Relaxed structures: HfTiW2Si4

In HfTiW2Si4, every Ti atom was replaced by Zr, Mo or Ta. Each began in the structure of HfTiW2Si4, and the atoms and the lattice relaxed within its symmetry.

HfZrW2Si4 (Pmmm), unstable to distortion according to a learned potential, relaxed in PBEsol:
{"group": "Pmmm", "cell": {"a": 3.455, "b": 4.579, "c": 7.882}, "sites": [["Hf", "1d", 0.5, 0, 0.5], ["Si", "2q", 0, 0, 0.2515], ["Si", "2t", 0.5, 0.5, 0.2505], ["W", "1e", 0, 0.5, 0], ["W", "1g", 0, 0.5, 0.5], ["Zr", "1b", 0.5, 0, 0]]}

HfZrW2Si4 (Pmmm), unstable to distortion according to a learned potential, relaxed in r2SCAN+SOC:
{"group": "Pmmm", "cell": {"a": 3.495, "b": 4.618, "c": 7.84}, "sites": [["Hf", "1d", 0.5, 0, 0.5], ["Si", "2q", 0, 0, 0.2521], ["Si", "2t", 0.5, 0.5, 0.2507], ["W", "1e", 0, 0.5, 0], ["W", "1g", 0, 0.5, 0.5], ["Zr", "1b", 0.5, 0, 0]]}

HfMoW2Si4 (Pmmm), unstable to distortion according to a learned potential, relaxed in PBEsol:
{"group": "Pmmm", "cell": {"a": 3.296, "b": 4.6, "c": 7.833}, "sites": [["Hf", "1d", 0.5, 0, 0.5], ["Mo", "1b", 0.5, 0, 0], ["Si", "2q", 0, 0, 0.2384], ["Si", "2t", 0.5, 0.5, 0.2467], ["W", "1e", 0, 0.5, 0], ["W", "1g", 0, 0.5, 0.5]]}

HfMoW2Si4 (Pmmm), unstable to distortion according to a learned potential, relaxed in r2SCAN+SOC:
{"group": "Pmmm", "cell": {"a": 3.337, "b": 4.609, "c": 7.789}, "sites": [["Hf", "1d", 0.5, 0, 0.5], ["Mo", "1b", 0.5, 0, 0], ["Si", "2q", 0, 0, 0.2386], ["Si", "2t", 0.5, 0.5, 0.2462], ["W", "1e", 0, 0.5, 0], ["W", "1g", 0, 0.5, 0.5]]}

HfTaW2Si4 (Pmmm), unstable to distortion according to a learned potential, relaxed in r2SCAN:
{"group": "Pmmm", "cell": {"a": 3.392, "b": 4.593, "c": 7.84}, "sites": [["Hf", "1d", 0.5, 0, 0.5], ["Si", "2q", 0, 0, 0.2443], ["Si", "2t", 0.5, 0.5, 0.248], ["Ta", "1b", 0.5, 0, 0], ["W", "1e", 0, 0.5, 0], ["W", "1g", 0, 0.5, 0.5]]}

HfTaW2Si4 (Pmmm), unstable to distortion according to a learned potential, relaxed in PBEsol:
{"group": "Pmmm", "cell": {"a": 3.36, "b": 4.578, "c": 7.864}, "sites": [["Hf", "1d", 0.5, 0, 0.5], ["Si", "2q", 0, 0, 0.2447], ["Si", "2t", 0.5, 0.5, 0.2485], ["Ta", "1b", 0.5, 0, 0], ["W", "1e", 0, 0.5, 0], ["W", "1g", 0, 0.5, 0.5]]}

HfTaW2Si4 (Pmmm), unstable to distortion according to a learned potential, relaxed in r2SCAN+SOC:
{"group": "Pmmm", "cell": {"a": 3.391, "b": 4.595, "c": 7.834}, "sites": [["Hf", "1d", 0.5, 0, 0.5], ["Si", "2q", 0, 0, 0.2444], ["Si", "2t", 0.5, 0.5, 0.2481], ["Ta", "1b", 0.5, 0, 0], ["W", "1e", 0, 0.5, 0], ["W", "1g", 0, 0.5, 0.5]]}
